Relaxed structures: CuGaTe2

In CuGaTe2, one Cu atom in 8 was replaced by P or Ti. All runs used one cell of 32 atoms, in which the atoms and the lattice relaxed.

P substituting for Cu in CuGaTe2 (I-42d), 1 in 8, relaxed in r2SCAN:
32
Lattice="-6.0764 -6.0688 0.0103 -6.0779 6.0703 0.016 0.0271 -6.0753 -12.0372" pbc="T T T"
Te -7.474 -4.523 -10.692
Te -4.638 -1.542 -10.682
Te -4.662 -7.704 -10.554
Te -1.442 -4.528 -10.511
Ga -9 -6.137 -9.283
Ga -3.067 -6.127 -9.187
Cu -6.057 -3.028 -9.134
Te -7.703 -7.67 -7.559
Te -4.561 -4.5 -7.648
Te -7.608 -1.629 -7.619
Te -10.57 -4.758 -7.51
P -5.183 -8.525 -7.058
Ga -6.141 -5.985 -6.141
Cu -3.123 -3.067 -6.079
Cu -9.178 -3.002 -6.006
Ga -6.171 -0.117 -6.019
Te -7.659 1.543 -4.581
Te -7.694 -4.532 -4.541
Te -4.534 -1.571 -4.541
Te -10.598 -1.42 -4.453
Cu -3.063 -0.026 -3.095
Ga -6.101 -3.052 -3.016
Cu -9.043 0.077 -2.987
Ga -6.083 3.018 -3.02
Te -1.541 -1.446 -1.589
Te -4.567 1.399 -1.572
Te -4.586 -4.635 -1.541
Te -7.621 -1.488 -1.525
Ga -3.088 -2.98 -0.081
Cu -6.03 -0.07 -0.048
Cu -0.102 0.043 -0.046
Ga -3.045 2.946 -0.043

P substituting for Cu in CuGaTe2 (I-42d), 1 in 8, relaxed in PBEsol:
32
Lattice="-6.019 -6.0116 0.0036 -6.028 6.0206 0.013 0.021 -6.0255 -11.9416" pbc="T T T"
Te -7.392 -4.479 -10.626
Te -4.638 -1.53 -10.615
Te -4.672 -7.671 -10.427
Te -1.406 -4.469 -10.395
Ga -8.921 -6.095 -9.232
Ga -3.055 -6.076 -9.111
Cu -6.024 -2.994 -9.07
Te -4.528 -4.428 -7.6
Te -7.557 -1.63 -7.559
Te -7.629 -7.649 -7.516
Te -10.465 -4.686 -7.49
P -5.126 -8.374 -7.043
Ga -6.078 -5.941 -6.106
Cu -9.096 -2.987 -5.97
Cu -3.101 -3.048 -6.028
Ga -6.115 -0.094 -5.988
Te -7.641 -4.497 -4.516
Te -4.477 -1.546 -4.52
Te -7.608 1.544 -4.546
Te -10.478 -1.408 -4.424
Cu -3.036 -0.029 -3.076
Ga -6.046 -3.024 -3.006
Cu -8.958 0.08 -2.969
Ga -6.024 2.994 -2.982
Te -1.532 -1.408 -1.567
Te -4.547 -4.615 -1.535
Te -7.553 -1.457 -1.516
Te -4.524 1.35 -1.55
Ga -3.075 -2.951 -0.076
Cu -5.974 -0.09 -0.033
Cu -0.114 0.062 -0.038
Ga -3.02 2.915 -0.038

P substituting for Cu in CuGaTe2 (I-42d), 1 in 8, relaxed in r2SCAN+D3(BJ)-ATM:
32
Lattice="-6.0445 -6.0356 0.0112 -6.0502 6.0413 0.0151 0.0291 -6.0424 -11.9699" pbc="T T T"
Te -7.432 -4.492 -10.638
Te -4.618 -1.529 -10.625
Te -4.648 -7.675 -10.478
Te -1.423 -4.491 -10.432
Ga -8.954 -6.096 -9.243
Ga -3.051 -6.096 -9.134
Cu -6.027 -3.006 -9.081
Te -4.538 -4.475 -7.607
Te -7.575 -1.622 -7.573
Te -7.671 -7.632 -7.53
Te -10.518 -4.729 -7.486
P -5.165 -8.472 -7.015
Ga -6.109 -5.958 -6.112
Cu -3.11 -3.05 -6.046
Cu -9.135 -2.993 -5.973
Ga -6.138 -0.11 -5.99
Te -7.618 1.545 -4.559
Te -7.655 -4.511 -4.519
Te -4.51 -1.559 -4.518
Te -10.54 -1.408 -4.425
Cu -3.047 -0.024 -3.079
Ga -6.07 -3.036 -3.003
Cu -8.992 0.084 -2.973
Ga -6.049 3.007 -2.997
Te -1.532 -1.433 -1.575
Te -4.541 1.389 -1.558
Te -4.561 -4.611 -1.533
Te -7.583 -1.478 -1.517
Ga -3.077 -2.961 -0.079
Cu -5.997 -0.076 -0.042
Cu -0.104 0.053 -0.04
Ga -3.025 2.931 -0.037

P substituting for Cu in CuGaTe2 (I-42d), 1 in 8, relaxed in HSE06:
32
Lattice="-6.1087 -6.0898 0.0245 -6.1178 6.0988 0.0069 0.036 -6.0769 -12.0197" pbc="T T T"
Te -7.527 -4.504 -10.676
Te -4.615 -1.495 -10.653
Te -4.663 -7.728 -10.524
Te -1.477 -4.515 -10.485
Ga -9.021 -6.105 -9.254
Ga -3.084 -6.135 -9.172
Cu -6.072 -3.002 -9.116
Te -4.584 -4.527 -7.634
Te -7.65 -1.584 -7.612
Te -7.738 -7.651 -7.55
Te -10.645 -4.766 -7.498
P -5.249 -8.582 -6.985
Ga -6.179 -5.982 -6.134
Cu -3.139 -3.059 -6.071
Cu -9.178 -3.028 -6.016
Ga -6.201 -0.099 -6.012
Te -7.683 1.561 -4.59
Te -7.711 -4.551 -4.521
Te -4.589 -1.563 -4.531
Te -10.7 -1.448 -4.49
Cu -3.084 -0.019 -3.076
Ga -6.133 -3.058 -3.007
Cu -9.095 0.074 -3.007
Ga -6.129 3.034 -3.023
Te -1.545 -1.473 -1.575
Te -4.6 1.447 -1.563
Te -4.606 -4.632 -1.544
Te -7.671 -1.514 -1.527
Ga -3.106 -2.994 -0.078
Cu -6.064 -0.077 -0.041
Cu -0.095 0.058 -0.035
Ga -3.062 2.973 -0.04

P substituting for Cu in CuGaTe2 (I-42d), 1 in 8, relaxed in HISS:
32
Lattice="-6.0821 -6.0644 0.0249 -6.0982 6.0804 0.0051 0.0381 -6.0529 -11.9344" pbc="T T T"
Te -7.518 -4.482 -10.595
Te -4.585 -1.486 -10.577
Te -4.626 -7.689 -10.456
Te -1.483 -4.494 -10.411
Ga -8.998 -6.069 -9.187
Ga -3.069 -6.106 -9.102
Cu -6.045 -2.992 -9.046
Te -4.567 -4.528 -7.571
Te -7.619 -1.557 -7.562
Te -7.709 -7.589 -7.509
Te -10.595 -4.752 -7.435
P -5.228 -8.571 -6.947
Ga -6.166 -5.955 -6.082
Cu -9.124 -3.004 -5.97
Cu -3.115 -3.043 -6.034
Ga -6.173 -0.098 -5.97
Te -7.639 1.556 -4.562
Te -7.667 -4.528 -4.483
Te -4.582 -1.558 -4.5
Te -10.678 -1.44 -4.47
Cu -3.076 -0.018 -3.051
Ga -6.104 -3.043 -2.983
Cu -9.064 0.074 -2.993
Ga -6.109 3.026 -3.006
Te -1.538 -1.484 -1.564
Te -4.585 1.464 -1.552
Te -4.583 -4.598 -1.534
Te -7.641 -1.517 -1.519
Ga -3.091 -2.985 -0.076
Cu -6.05 -0.066 -0.044
Cu -0.09 0.057 -0.035
Ga -3.05 2.968 -0.039

Ti substituting for Cu in CuGaTe2 (I-42d), 1 in 8, spin-polarized, relaxed in r2SCAN:
{"group": "I-4", "cell": {"a": 8.607, "c": 24.247}, "sites": [["Cu", "2a", 0, 0, 0], ["Cu", "2b", 0, 0, 0.5], ["Cu", "2d", 0, 0.5, 0.75], ["Cu", "8g", 0.2434, 0.75, 0.8764], ["Ga", "4e", 0, 0, 0.2483], ["Ga", "4f", 0, 0.5, 0.0015], ["Ga", "8g", 0.2441, 0.2521, 0.8777], ["Te", "8g", 0.0054, 0.742, 0.8126], ["Te", "8g", 0.0061, 0.755, 0.317], ["Te", "8g", 0.0071, 0.2426, 0.0622], ["Te", "8g", 0.0086, 0.2462, 0.5609], ["Ti", "2c", 0, 0.5, 0.25]]}

Ti substituting for Cu in CuGaTe2 (I-42d), 1 in 8, spin-polarized, relaxed in PBEsol:
{"group": "I-4", "cell": {"a": 8.534, "c": 24.098}, "sites": [["Cu", "2a", 0, 0, 0], ["Cu", "2b", 0, 0, 0.5], ["Cu", "2d", 0, 0.5, 0.75], ["Cu", "8g", 0.2429, 0.7504, 0.8764], ["Ga", "4e", 0, 0, 0.2484], ["Ga", "4f", 0, 0.5, 0.0011], ["Ga", "8g", 0.245, 0.2515, 0.8775], ["Te", "8g", 0.0065, 0.7403, 0.8126], ["Te", "8g", 0.0087, 0.2412, 0.062], ["Te", "8g", 0.0089, 0.7504, 0.3165], ["Te", "8g", 0.0104, 0.244, 0.5611], ["Ti", "2c", 0, 0.5, 0.25]]}

Ti substituting for Cu in CuGaTe2 (I-42d), 1 in 8, spin-polarized, relaxed in r2SCAN+D3(BJ)-ATM:
{"group": "I-4", "cell": {"a": 8.567, "c": 24.124}, "sites": [["Cu", "2a", 0, 0, 0], ["Cu", "2b", 0, 0, 0.5], ["Cu", "2d", 0, 0.5, 0.75], ["Cu", "8g", 0.2433, 0.7499, 0.8764], ["Ga", "4e", 0, 0, 0.2484], ["Ga", "4f", 0, 0.5, 0.0016], ["Ga", "8g", 0.2441, 0.2521, 0.8776], ["Te", "8g", 0.0054, 0.742, 0.8126], ["Te", "8g", 0.0063, 0.7549, 0.317], ["Te", "8g", 0.0071, 0.2424, 0.0623], ["Te", "8g", 0.0086, 0.2463, 0.5608], ["Ti", "2c", 0, 0.5, 0.25]]}

Ti substituting for Cu in CuGaTe2 (I-42d), 1 in 8, spin-polarized, relaxed in HSE06:
{"group": "I-4", "cell": {"a": 8.649, "c": 24.305}, "sites": [["Cu", "2a", 0, 0, 0], ["Cu", "2b", 0, 0, 0.5], ["Cu", "2d", 0, 0.5, 0.75], ["Cu", "8g", 0.2429, 0.7502, 0.8762], ["Ga", "4e", 0, 0, 0.2484], ["Ga", "4f", 0, 0.5, 0.0014], ["Ga", "8g", 0.2441, 0.252, 0.8779], ["Te", "8g", 0.0022, 0.7445, 0.8126], ["Te", "8g", 0.0034, 0.7573, 0.3171], ["Te", "8g", 0.0047, 0.245, 0.0622], ["Te", "8g", 0.0065, 0.2484, 0.5609], ["Ti", "2c", 0, 0.5, 0.25]]}

Ti substituting for Cu in CuGaTe2 (I-42d), 1 in 8, spin-polarized, relaxed in HISS:
{"group": "I-4", "cell": {"a": 8.618, "c": 24.159}, "sites": [["Cu", "2a", 0, 0, 0], ["Cu", "2b", 0, 0, 0.5], ["Cu", "2d", 0, 0.5, 0.75], ["Cu", "8g", 0.2426, 0.7499, 0.8764], ["Ga", "4e", 0, 0, 0.2486], ["Ga", "4f", 0, 0.5, 0.0017], ["Ga", "8g", 0.2438, 0.2525, 0.8779], ["Te", "8g", 0.0012, 0.7459, 0.8125], ["Te", "8g", 0.0021, 0.7601, 0.3177], ["Te", "8g", 0.0033, 0.2461, 0.0623], ["Te", "8g", 0.0051, 0.2501, 0.5606], ["Ti", "2c", 0, 0.5, 0.25]]}
